Relaxed structures: MnFe2Co

Films of MnFe2Co with (010) faces were cut to different thicknesses. Each has the bulk's composition, and bare surfaces. Indices refer to the conventional cell of the ordered crystal (Imm2). The in-plane lattice was held at the bulk's, and all atoms relaxed.

The (010) surface of MnFe2Co (Imm2), 4.0 Å film, spin-polarized, relaxed in PBE:
8
Lattice="8.0377 0 0 0 2.8161 0 0 0 15.0137" pbc="T T F"
Mn 2.122 0 6.292
Fe 7.933 1.408 6.316
Fe 5.956 0 6.606
Co 4.084 1.408 6.834
Co 0.065 0 8.179
Fe 1.937 1.408 8.408
Fe 3.914 0 8.698
Mn 6.141 1.408 8.722

The (010) surface of MnFe2Co (Imm2), 6.0 Å film, spin-polarized, relaxed in PBE:
12
Lattice="8.0377 0 0 0 2.8161 0 0 0 17.0273" pbc="T T F"
Mn 2.063 0 6.351
Fe 6.008 0 6.501
Fe 7.979 1.408 6.513
Co 4.069 1.408 6.583
Co 0.015 0 8.514
Fe 3.976 0 8.514
Fe 1.978 1.408 8.514
Mn 6.037 1.408 8.514
Co 4.069 1.408 10.445
Fe 6.008 0 10.526
Fe 7.979 1.408 10.514
Mn 2.063 0 10.676

The (010) surface of MnFe2Co (Imm2), 8.1 Å film, spin-polarized, relaxed in PBE:
16
Lattice="8.0377 0 0 0 2.8161 0 0 0 19.041" pbc="T T F"
Mn 2.058 0 6.42
Fe 6.003 0 6.529
Fe 7.985 1.408 6.527
Co 4.064 1.408 6.617
Co 0.001 0 8.484
Fe 4.008 0 8.525
Fe 2.005 1.408 8.525
Mn 6.027 1.408 8.558
Mn 2.008 0 10.483
Fe 6.024 0 10.516
Fe 8.027 1.408 10.516
Co 4.02 1.408 10.557
Co 0.045 0 12.424
Fe 3.966 0 12.514
Fe 1.984 1.408 12.512
Mn 6.077 1.408 12.621
